Relaxed structures: Hf3NbSe8

In Hf3NbSe8 at 4.5 GPa, every Hf atom was replaced by Si, Ti or Ge. Each began in the structure of Hf3NbSe8, and the atoms and the lattice relaxed at 4.5 GPa within its symmetry.

Hf3NbSe8 (Pm-3m), at 4.5 GPa, relaxed in PBEsol (Quantum ESPRESSO):
{"group": "Pm-3m", "cell": {"a": 6.341}, "sites": [["Hf", "3c", 0, 0.5, 0.5], ["Nb", "1a", 0, 0, 0], ["Se", "8g", 0.2473, 0.2473, 0.2473]]}

Si3NbSe8 (Pm-3m), at 4.5 GPa, relaxed in PBEsol (Quantum ESPRESSO):
{"group": "Pm-3m", "cell": {"a": 6.151}, "sites": [["Nb", "1a", 0, 0, 0], ["Se", "8g", 0.2482, 0.2482, 0.2482], ["Si", "3c", 0, 0.5, 0.5]]}

Ti3NbSe8 (Pm-3m), at 4.5 GPa, spin-polarized, relaxed in PBEsol (Quantum ESPRESSO):
{"group": "Pm-3m", "cell": {"a": 6.174}, "sites": [["Nb", "1a", 0, 0, 0], ["Se", "8g", 0.2508, 0.2508, 0.2508], ["Ti", "3c", 0, 0.5, 0.5]]}

Ge3NbSe8 (Pm-3m), at 4.5 GPa, relaxed in PBEsol (Quantum ESPRESSO):
{"group": "Pm-3m", "cell": {"a": 6.288}, "sites": [["Ge", "3c", 0, 0.5, 0.5], ["Nb", "1a", 0, 0, 0], ["Se", "8g", 0.2431, 0.2431, 0.2431]]}
